Relaxed structures: ZrP2O7

In ZrP2O7, one P atom in 8 was replaced by Si or As. All runs used one cell of 40 atoms, in which the atoms and the lattice relaxed.

ZrP2O7 (Pnnm), relaxed in HSE06:
{"group": "Pnnm", "cell": {"a": 6.785, "b": 8.468, "c": 5.429}, "sites": [["O", "2c", 0, 0.5, 0], ["O", "4g", 0.1187, 0.2242, 0], ["O", "8h", 0.1978, 0.933, 0.2691], ["P", "4g", 0.1889, 0.3931, 0], ["Zr", "2a", 0, 0, 0]]}

ZrP2O7 (Pnnm), relaxed in PBEsol:
{"group": "Pnnm", "cell": {"a": 6.804, "b": 8.487, "c": 5.443}, "sites": [["O", "2c", 0, 0.5, 0], ["O", "4g", 0.1191, 0.2231, 0], ["O", "8h", 0.1969, 0.9328, 0.268], ["P", "4g", 0.1896, 0.3927, 0], ["Zr", "2a", 0, 0, 0]]}

ZrP2O7 (Pnnm), relaxed in r2SCAN+rVV10:
{"group": "Pnnm", "cell": {"a": 6.786, "b": 8.472, "c": 5.435}, "sites": [["O", "2c", 0, 0.5, 0], ["O", "4g", 0.1191, 0.2239, 0], ["O", "8h", 0.1979, 0.9329, 0.2688], ["P", "4g", 0.189, 0.3931, 0], ["Zr", "2a", 0, 0, 0]]}

Si substituting for P in ZrP2O7 (Pnnm), 1 in 8, spin-polarized, relaxed in HSE06:
40
Lattice="-6.8169 -0.0229 -5.4063 6.8169 0.0229 -5.4063 -0.0287 -8.4676 -5.4063" pbc="T T T"
O -1.559 -8.148 -14.755
P -2.174 -7.577 -13.502
O -3.503 -8.379 -13.198
O -1.285 -7.758 -12.288
O 1.998 -4.653 -12.066
Zr 0.044 -8.394 -10.813
O 1.051 -6.602 -10.813
P 1.293 -5.12 -10.813
O -0.15 -4.508 -10.813
P -1.304 -3.446 -10.813
O -0.725 -2.072 -10.813
O -4.646 -4.932 -9.587
O 1.998 -4.653 -9.56
O -2.102 -3.737 -9.566
O -1.285 -7.758 -9.337
O 1.229 -0.66 -9.343
O -3.503 -8.379 -8.428
O 4.23 -6.108 -8.277
Zr 3.446 -4.19 -8.164
P 2.127 -0.867 -8.152
P -2.174 -7.577 -8.123
Zr -3.371 -4.213 -8.055
O -4.142 -2.297 -8.145
O 2.675 -2.274 -8.074
O -2.587 -6.131 -7.942
O -1.559 -8.148 -6.87
O 1.448 -0.484 -6.858
O 4.715 -3.714 -6.653
O -2.05 -3.567 -6.651
O 2.171 -4.909 -6.632
O 0.53 -6.658 -5.406
Si 1.168 -5.217 -5.406
O 0.026 -4.067 -5.406
P -1.26 -3.22 -5.406
O -0.834 -1.769 -5.406
Zr 6.712 -0.058 -5.406
O -2.05 -3.567 -4.162
O 1.448 -0.484 -3.954
P 2.127 -0.867 -2.661
O 1.229 -0.66 -1.469

Si substituting for P in ZrP2O7 (Pnnm), 1 in 8, spin-polarized, relaxed in PBEsol:
40
Lattice="-6.7946 -0.0043 -5.4441 6.7946 0.0043 -5.4441 -0.0053 -8.4826 -5.4441" pbc="T T T"
O -1.526 -8.148 -14.872
P -2.125 -7.575 -13.597
O -3.464 -8.372 -13.274
O -1.224 -7.784 -12.383
O 1.973 -4.656 -12.142
Zr 0.066 -8.444 -10.888
O 1.078 -6.646 -10.888
P 1.273 -5.148 -10.888
O -0.204 -4.584 -10.888
P -1.295 -3.436 -10.888
O -0.645 -2.083 -10.888
O -4.639 -4.907 -9.577
O 1.973 -4.656 -9.634
O -2.113 -3.685 -9.634
O -1.224 -7.784 -9.393
O 1.204 -0.644 -9.395
O -3.464 -8.372 -8.502
O 4.268 -6.114 -8.322
P -2.125 -7.575 -8.179
Zr 3.391 -4.231 -8.197
O -4.13 -2.292 -8.176
O 2.665 -2.288 -8.156
P 2.122 -0.873 -8.209
Zr -3.404 -4.235 -8.136
O -2.526 -6.118 -8.01
O -1.526 -8.148 -6.904
O 1.456 -0.497 -6.894
O 2.155 -4.903 -6.755
O 4.681 -3.681 -6.698
O -2.056 -3.593 -6.699
O 0.625 -6.676 -5.444
Si 1.259 -5.198 -5.444
O 0.041 -4.096 -5.444
P -1.259 -3.259 -5.444
O -0.828 -1.787 -5.444
Zr 6.708 -0.041 -5.444
O -2.056 -3.593 -4.19
O 1.456 -0.497 -3.994
P 2.122 -0.873 -2.68
O 1.204 -0.644 -1.493

Si substituting for P in ZrP2O7 (Pnnm), 1 in 8, spin-polarized, relaxed in r2SCAN:
40
Lattice="-6.7731 -0.0087 -5.4323 6.7731 0.0087 -5.4323 -0.0109 -8.456 -5.4323" pbc="T T T"
O -1.561 -8.178 -14.827
P -2.132 -7.556 -13.571
O -3.464 -8.334 -13.207
O -1.219 -7.714 -12.368
O 1.924 -4.592 -12.116
Zr 0.078 -8.386 -10.865
O 1.14 -6.613 -10.865
P 1.257 -5.118 -10.865
O -0.243 -4.636 -10.865
P -1.302 -3.468 -10.865
O -0.62 -2.14 -10.865
O -4.608 -4.947 -9.581
O 1.924 -4.592 -9.614
O -2.125 -3.695 -9.62
O -1.219 -7.714 -9.361
O 1.194 -0.645 -9.373
O -3.464 -8.334 -8.523
O 4.241 -6.102 -8.359
P -2.132 -7.556 -8.158
Zr 3.396 -4.203 -8.215
O -4.099 -2.271 -8.158
P 2.12 -0.857 -8.2
Zr -3.378 -4.212 -8.082
O 2.674 -2.262 -8.139
O -2.532 -6.111 -7.938
O -1.561 -8.178 -6.902
O 1.471 -0.481 -6.888
O 2.165 -4.938 -6.716
O 4.648 -3.687 -6.677
O -2.016 -3.58 -6.68
O 0.541 -6.636 -5.432
Si 1.224 -5.196 -5.432
O 0.086 -4.028 -5.432
P -1.231 -3.224 -5.432
O -0.839 -1.755 -5.432
Zr 6.658 -0.074 -5.432
O -2.016 -3.58 -4.185
O 1.471 -0.481 -3.977
P 2.12 -0.857 -2.665
O 1.194 -0.645 -1.491

Si substituting for P in ZrP2O7 (Pnnm), 1 in 8, spin-polarized, relaxed in r2SCAN+rVV10:
40
Lattice="-6.736 -0.0059 -5.414 6.736 0.0059 -5.414 -0.0073 -8.4144 -5.414" pbc="T T T"
O -1.597 -8.203 -14.771
P -2.12 -7.519 -13.526
O -3.449 -8.269 -13.089
O -1.176 -7.633 -12.34
O 1.878 -4.518 -12.078
Zr 0.102 -8.321 -10.828
O 1.22 -6.583 -10.828
P 1.245 -5.084 -10.828
O -0.286 -4.696 -10.828
P -1.294 -3.481 -10.828
O -0.56 -2.182 -10.828
O 1.878 -4.518 -9.577
O -2.124 -3.678 -9.584
O -4.573 -4.971 -9.543
O -1.176 -7.633 -9.316
O 1.156 -0.644 -9.336
O -3.449 -8.269 -8.567
O 4.225 -6.075 -8.383
Zr 3.374 -4.186 -8.197
P 2.113 -0.842 -8.186
P -2.12 -7.519 -8.13
O -4.059 -2.247 -8.123
O 2.677 -2.241 -8.119
Zr -3.362 -4.191 -8.045
O -2.511 -6.081 -7.859
O -1.597 -8.203 -6.885
O 1.494 -0.461 -6.861
O 2.163 -4.965 -6.699
O 4.612 -3.672 -6.658
O -1.982 -3.562 -6.66
O 0.47 -6.597 -5.414
Si 1.214 -5.186 -5.414
O 0.137 -3.958 -5.414
P -1.204 -3.192 -5.414
O -0.844 -1.713 -5.414
Zr 6.588 -0.097 -5.414
O -1.982 -3.562 -4.168
O 1.494 -0.461 -3.967
P 2.113 -0.842 -2.642
O 1.156 -0.644 -1.492

As substituting for P in ZrP2O7 (Pnnm), 1 in 8, relaxed in HSE06:
40
Lattice="-6.761 -0.0236 -5.4408 6.761 0.0236 -5.4408 -0.0295 -8.4592 -5.4408" pbc="T T T"
O -1.558 -8.184 -14.845
P -2.147 -7.57 -13.598
O -3.496 -8.334 -13.289
O -1.262 -7.745 -12.381
O 1.978 -4.634 -12.125
Zr 0.04 -8.384 -10.882
O 1.074 -6.611 -10.882
P 1.282 -5.121 -10.882
O -0.182 -4.555 -10.882
P -1.307 -3.462 -10.882
O -0.678 -2.101 -10.882
O 1.978 -4.634 -9.638
O -2.102 -3.712 -9.628
O -4.647 -5.01 -9.499
O -1.262 -7.745 -9.383
O 1.208 -0.62 -9.405
O -3.496 -8.334 -8.475
O 4.24 -6.097 -8.363
P -2.147 -7.57 -8.166
Zr 3.406 -4.205 -8.223
O 2.672 -2.261 -8.181
P 2.105 -0.862 -8.214
Zr -3.355 -4.229 -8.1
O -4.089 -2.285 -8.142
O -2.521 -6.121 -7.959
O -1.558 -8.184 -6.919
O 1.419 -0.528 -6.908
O 2.114 -4.987 -6.824
O 4.659 -3.689 -6.695
O -1.97 -3.638 -6.689
O 0.374 -6.586 -5.441
As 1.24 -5.182 -5.441
O 0.198 -3.813 -5.441
P -1.249 -3.191 -5.441
O -0.967 -1.705 -5.441
Zr 6.624 -0.106 -5.441
O -1.97 -3.638 -4.193
O 1.419 -0.528 -3.974
P 2.105 -0.862 -2.668
O 1.208 -0.62 -1.477

As substituting for P in ZrP2O7 (Pnnm), 1 in 8, relaxed in PBEsol:
40
Lattice="-6.7631 -0.0245 -5.4512 6.7631 0.0245 -5.4512 -0.0306 -8.4665 -5.4512" pbc="T T T"
O -1.582 -8.218 -14.879
P -2.145 -7.575 -13.622
O -3.505 -8.325 -13.27
O -1.237 -7.739 -12.406
O 1.967 -4.618 -12.154
Zr 0.051 -8.389 -10.902
O 1.114 -6.634 -10.902
P 1.281 -5.128 -10.902
O -0.217 -4.615 -10.902
P -1.312 -3.473 -10.902
O -0.645 -2.119 -10.902
O 1.967 -4.618 -9.651
O -2.117 -3.707 -9.64
O -4.643 -5.04 -9.504
O -1.237 -7.739 -9.399
O 1.186 -0.615 -9.424
O -3.505 -8.325 -8.535
O 4.249 -6.092 -8.393
P -2.145 -7.575 -8.183
Zr 3.406 -4.208 -8.243
O 2.68 -2.265 -8.21
P 2.104 -0.86 -8.237
Zr -3.357 -4.233 -8.11
O -4.083 -2.29 -8.144
O -2.514 -6.116 -7.961
O -1.582 -8.218 -6.926
O 1.43 -0.53 -6.912
O 2.12 -5.016 -6.85
O -1.962 -3.651 -6.707
O 4.646 -3.682 -6.713
O 0.329 -6.588 -5.451
As 1.238 -5.193 -5.451
O 0.236 -3.765 -5.451
P -1.243 -3.187 -5.451
O -0.985 -1.686 -5.451
Zr 6.611 -0.109 -5.451
O -1.962 -3.651 -4.195
O 1.43 -0.53 -3.99
P 2.104 -0.86 -2.665
O 1.186 -0.615 -1.478

As substituting for P in ZrP2O7 (Pnnm), 1 in 8, relaxed in r2SCAN:
40
Lattice="-6.7409 -0.0223 -5.4447 6.7409 0.0223 -5.4447 -0.0278 -8.4435 -5.4447" pbc="T T T"
O -1.603 -8.233 -14.85
P -2.139 -7.556 -13.607
O -3.49 -8.292 -13.22
O -1.219 -7.692 -12.406
O 1.931 -4.57 -12.135
Zr 0.068 -8.352 -10.889
O 1.162 -6.607 -10.889
P 1.269 -5.104 -10.889
O -0.242 -4.65 -10.889
P -1.305 -3.487 -10.889
O -0.607 -2.158 -10.889
O 1.931 -4.57 -9.644
O -2.112 -3.7 -9.635
O -4.632 -5.05 -9.499
O -1.219 -7.692 -9.373
O 1.174 -0.612 -9.404
O -3.49 -8.292 -8.559
O 4.237 -6.087 -8.417
P -2.139 -7.556 -8.172
Zr 3.391 -4.198 -8.238
O 2.683 -2.242 -8.203
P 2.105 -0.846 -8.235
Zr -3.349 -4.22 -8.096
O -4.058 -2.265 -8.131
O -2.504 -6.109 -7.918
O -1.603 -8.233 -6.929
O 1.452 -0.513 -6.91
O 2.108 -5.027 -6.835
O 4.629 -3.677 -6.699
O -1.942 -3.634 -6.694
O 0.297 -6.56 -5.445
As 1.227 -5.188 -5.445
O 0.242 -3.761 -5.445
P -1.226 -3.174 -5.445
O -0.971 -1.679 -5.445
Zr 6.572 -0.126 -5.445
O -1.942 -3.634 -4.195
O 1.452 -0.513 -3.979
P 2.105 -0.846 -2.654
O 1.174 -0.612 -1.486

As substituting for P in ZrP2O7 (Pnnm), 1 in 8, relaxed in r2SCAN+rVV10:
40
Lattice="-6.6995 -0.0205 -5.426 6.6995 0.0205 -5.426 -0.0255 -8.4006 -5.426" pbc="T T T"
O -1.637 -8.246 -14.794
P -2.124 -7.518 -13.558
O -3.467 -8.228 -13.105
O -1.173 -7.619 -12.378
O 1.879 -4.499 -12.097
Zr 0.096 -8.293 -10.852
O 1.229 -6.575 -10.852
P 1.25 -5.07 -10.852
O -0.288 -4.704 -10.852
P -1.301 -3.491 -10.852
O -0.548 -2.194 -10.852
O 1.879 -4.499 -9.607
O -2.115 -3.673 -9.599
O -4.601 -5.071 -9.46
O 1.137 -0.6 -9.364
O -1.173 -7.619 -9.326
O -3.467 -8.228 -8.599
O 4.218 -6.057 -8.43
Zr 3.364 -4.179 -8.219
O 2.681 -2.221 -8.192
P 2.098 -0.829 -8.221
P -2.124 -7.518 -8.146
Zr -3.335 -4.199 -8.059
O -4.018 -2.242 -8.086
O -2.482 -6.078 -7.848
O -1.637 -8.246 -6.91
O 1.481 -0.494 -6.881
O 2.099 -5.05 -6.818
O 4.584 -3.653 -6.679
O -1.911 -3.616 -6.674
O 0.234 -6.522 -5.426
As 1.213 -5.182 -5.426
O 0.277 -3.719 -5.426
P -1.2 -3.148 -5.426
O -0.961 -1.651 -5.426
Zr 6.5 -0.143 -5.426
O -1.911 -3.616 -4.177
O 1.481 -0.494 -3.971
P 2.098 -0.829 -2.631
O 1.137 -0.6 -1.488
